Trigonal AlNb2Mo3Co7 from first principles

AlNb2Mo3Co7 was derived from TaNb2Mo3Co7 (R3m; itself made from Mo6Co7 by substitution) by replacing Ta by Al.

We optimised the atoms and lattice with plane-wave PBEsol, keeping the symmetry. For comparison we relaxed it with the machine-learned potential SevenNet-l3i5 and r2SCAN.

Computing times, on virtual CPUs of a shared Intel Xeon (Granite Rapids) server
Method | k-points | One run
PBEsol | 8×8×8 | 2 min on 16 CPUs
r2SCAN | 8×8×8 | 77 s on 16 CPUs
SevenNet-l3i5 | n/a | 1.1 s on 1 CPU
One run is the wall time to compute the 13-atom cell from scratch, at fixed geometry with those k-points, plus any analysis of its bands, orbitals and charges, which differs between methods.

The density of states is a broadened average over interpolated bands, and can be 20% or more from the value at the Fermi level itself. The spins were started parallel, and another order may lie lower.

data_AlNb2Mo3Co7
_symmetry_space_group_name_H-M 'R3m'
_symmetry_Int_Tables_number 160
_cell_length_a 4.733
_cell_length_b 4.733
_cell_length_c 25.205
_cell_angle_alpha 90
_cell_angle_beta 90
_cell_angle_gamma 120
loop_
_atom_site_label
_atom_site_fract_x
_atom_site_fract_y
_atom_site_fract_z
Co1 0.3342 0.1671 0.0756
Co2 0.3316 0.1658 0.2583
Co3 0 0 0.0015
Nb1 0 0 0.1661
Nb2 0 0 0.8369
Mo1 0 0 0.5485
Mo2 0 0 0.4494
Mo3 0 0 0.6521
Al1 0 0 0.344

Property | PBEsol | SevenNet-l3i5 | r2SCAN
Formation energy (eV/atom) | −0.147 | −0.183 | n/a
Spin moment per atom (μB) | 0.07 | n/a | 0.90
Volume per atom (Å³) | 12.54 | 12.94 | n/a
Bulk modulus (GPa) | n/a | 248 | n/a
Density of states within 0.4 eV of E_F (states/eV per atom) | 1.18 | n/a | 0.90

It has no band gap in PBEsol, and the states at the Fermi level are mainly Co d.

At 0 K, SevenNet-l3i5 finds no imaginary vibration in a supercell of 52 atoms.